Relaxed structures: Au3Ag6In2

Films of Au3Ag6In2 were cut with (001) or (100) faces. Each has the bulk's composition, and bare surfaces. Indices refer to the conventional cell of the ordered crystal (C2/m). The in-plane lattice was held at the bulk's, and all atoms relaxed.

The (001) surface of Au3Ag6In2 (C2/m), 10.1 Å film, relaxed in r2SCAN:
11
Lattice="4.2493 0 0 -2.1246 4.5455 0 0 0 22.2178" pbc="T T F"
Ag 2.125 2.724 6.627
Au 0 1.038 7.407
In 0 3.855 8.115
Ag 2.125 2.006 9.365
Ag 0 0.222 10.186
Au 0 2.986 11.109
Ag 2.125 1.205 12.032
Ag 2.125 3.966 12.852
In 0 2.118 14.103
Au 2.125 0.389 14.811
Ag 2.125 3.248 15.591

The (001) surface of Au3Ag6In2 (C2/m), 10.1 Å film, relaxed in PBEsol:
11
Lattice="4.1875 0 0 -2.0938 4.5254 0 0 0 22.2178" pbc="T T F"
Ag 2.094 2.749 6.678
Au 0 1.057 7.451
In 0 3.85 8.181
Ag 2.094 2.009 9.378
Ag 0 0.228 10.197
Au 0 2.973 11.109
Ag 2.094 1.193 12.021
Ag 2.094 3.937 12.84
In 0 2.096 14.037
Au 2.094 0.364 14.767
Ag 2.094 3.197 15.539

The (100) surface of Au3Ag6In2 (C2/m), 8.7 Å film, relaxed in r2SCAN:
22
Lattice="10.7425 0 0 0 4.2493 0 0 0 21.2811" pbc="T T F"
Ag 1.805 0 6.724
In 3.775 2.125 6.889
Ag 5.85 0 7.337
Ag 9.844 0 7.839
Au 7.807 2.125 7.752
Au 1.152 2.125 8.397
Ag 3.39 0 8.995
Au 5.359 2.125 9.309
Ag 7.488 0 9.654
In 9.56 2.125 9.941
Ag 0.948 0 10.388
Ag 2.928 2.125 10.893
In 5.058 0 11.34
Ag 7.131 2.125 11.627
Au 9.259 0 11.972
Ag 0.486 2.125 12.286
Au 2.724 0 12.884
Ag 4.774 2.125 13.442
Au 6.811 0 13.529
Ag 8.768 2.125 13.944
In 0.101 0 14.392
Ag 2.071 2.125 14.557

The (100) surface of Au3Ag6In2 (C2/m), 8.7 Å film, relaxed in PBEsol:
22
Lattice="10.5743 0 0 0 4.1875 0 0 0 21.2811" pbc="T T F"
Ag 1.797 0 6.715
In 3.754 2.094 6.874
Ag 5.776 0 7.345
Au 7.709 2.094 7.755
Ag 9.734 0 7.888
Au 1.179 2.094 8.414
Ag 3.333 0 8.987
Au 5.297 2.094 9.301
Ag 7.375 0 9.656
In 9.42 2.094 9.957
Ag 0.925 0 10.4
Ag 2.89 2.094 10.881
In 4.969 0 11.324
Ag 7.015 2.094 11.625
Au 9.092 0 11.98
Ag 0.482 2.094 12.294
Au 2.636 0 12.867
Ag 4.656 2.094 13.393
Au 6.68 0 13.526
Ag 8.613 2.094 13.936
In 0.062 0 14.407
Ag 2.019 2.094 14.566
